Mg8N4H3F (R-3m)

Mg8N4H3F was built from Ca2NF (Fd-3m) by replacing Ca by Mg, then replacing 75% of the F by H in an ordered pattern.

How was it computed?
The geometry is from HSE06 (VASP, 520 eV cutoff) under symmetry constraints. Single-point runs followed with the hybrid LC-ωPBE (VASP). Values from r2SCAN (VASP) follow a separate relaxation.

Computing times, on virtual CPUs of a shared Intel Xeon server
Method | k-points | One run
HSE06 (VASP) | 2×2×2 | 3.9 min on 1 CPU
r2SCAN (VASP) | 5×5×5 | 5.9 min on 1 CPU
LC-ωPBE (VASP) | 3×3×3 | 6.4 min on 4 CPUs
One run is the wall time to compute the 16-atom cell from scratch, at fixed geometry with those k-points, plus any analysis of its bands, orbitals and charges, which differs between methods. Semilocal runs correct the energies, forces and stresses of HSE06 (VASP) for a coarse k-mesh, and a single run's time leaves them out.

A machine-learned potential finds that this structure, once disturbed, distorts and gains at least 10 meV per atom. The LC-ωPBE k-mesh misses a band edge, which was reached by a step of 0.21 eV along the r2SCAN bands. Optical values are for the mean permittivity over polarisations, from direct transitions, broadened by 0.1 eV or more, and lack excitons, local fields and phonons. They have a k-mesh of their own (8×8×8), which can leave them a few per cent off. For LC-ωPBE they come from the transitions of r2SCAN, all moved by the difference between the direct gaps, which can jump by a few tenths of an eV where that gap changes its k-point or its bands. For HSE06 they come from its own bands, often on a coarser mesh. The onset of absorption is not the band gap. In tests on known crystals, it was typically 23% too low in PBEsol and 8% too low in r2SCAN, but 9% too high with the hybrid HSE06. In tests on transparent crystals, the index at 589 nm was typically 11% too high in PBEsol and 6% too high in r2SCAN, and 3 or 4% off with the hybrid HSE06. LC-ωPBE is a long-range-corrected hybrid that was made for molecules, and leaves out a solid's screening. LC-ωPBE typically makes a semiconductor's gap 4.5 eV too wide. The HSE06 k-mesh is coarse, which can put its gap about 0.1 eV off.

Where are the atoms?
The crystal is trigonal (R-3m). Its primitive cell in fractional coordinates:
a, b, c = 6.3, 6.299, 6.299 Å; α, β, γ = 60°, 60°, 60°
N 0.625 0.625 0.625
N 0.125 0.625 0.625
N 0.625 0.625 0.125
N 0.625 0.125 0.625
H 0.125 0.125 0.125
H 0.125 0.125 0.625
H 0.125 0.625 0.125
F 0.625 0.125 0.125
Mg 0.8575 0.8587 0.8587
Mg 0.3925 0.3913 0.3913
Mg 0.825 0.3917 0.3917
Mg 0.425 0.8583 0.8583
Mg 0.8575 0.8587 0.4252
Mg 0.3925 0.3913 0.8248
Mg 0.3925 0.8248 0.3913
Mg 0.8575 0.4252 0.8587

What does the calculation predict?
Property | HSE06 | r2SCAN | LC-ωPBE
Band gap (eV) | 1.76 | 1.11 | 6.76
Formation energy (eV/atom) | −0.866 | −0.984 | n/a
Volume per atom (Å³) | 11.05 | 11.03 | n/a
Onset of strong absorption (10 per μm), in eV | 4.19 | 3.61 | 8.69
Reflectance at 589 nm (%) | 12.7 | 14.8 | 7.0

In HSE06 the gap is direct; the valence edge is mainly N p; the conduction edge is mainly Mg s and Mg p.